Ta2WSi3C6 (P3m1)

This crystal was built from TaSiC2 (P3m1; itself made from SiC by substitution) by replacing 33.3% of the Ta by V in an ordered pattern, then replacing V by W.

Structure relaxed by PBE in a DFT program. Relaxed separately: the machine-learned potential PET-OMAD-S.

Computing times, on virtual CPUs of a shared Intel Xeon (Granite Rapids) server
Method | k-points | One run
PBE | 11×11×2 | 51 s on 1 CPU
r2SCAN+D3(BJ)+SOC | 11×11×2 | 7.7 min on 1 CPU
PET-OMAD-S | n/a | under 1 s on 1 CPU
One run is the wall time to compute the 12-atom cell from scratch, at fixed geometry with those k-points, plus any analysis of its bands, orbitals and charges, which differs between methods.

The density of states is a broadened average over interpolated bands, and can be 20% or more from the value at the Fermi level itself. The formation energy's elemental references include diamond-cubic C.

The crystal is trigonal (P3m1). Its primitive cell in extended XYZ format, in Å:
12
Lattice="3.189 0 0 -1.5945 2.7618 0 0 0 16.6136" pbc="T T T"
C 0 0 14.575
C 0 0 6.566
C 0 1.841 11.566
C 1.595 0.921 3.563
C 1.595 0.921 9.051
C 0 1.841 0.469
Si 1.595 0.921 10.987
Si 0 0 8.457
Si 0 0 16.572
W 0 1.841 13.677
Ta 1.595 0.921 5.626
Ta 0 1.841 2.662

Formation energy (eV/atom): PBE gives 0.092, PET-OMAD-S gives 0.121
Volume per atom (Å³): PBE gives 12.19, PET-OMAD-S gives 11.99
Bulk modulus (GPa): PET-OMAD-S gives 214
Density of states within 0.4 eV of E_F (states/eV per atom): PBE gives 0.35

It has no band gap in PBE, and the states at the Fermi level are mainly Ta d and W d.

At 0 K, PET-OMAD-S finds no imaginary vibration in a supercell of 48 atoms. In PBE it is unstable against its elements.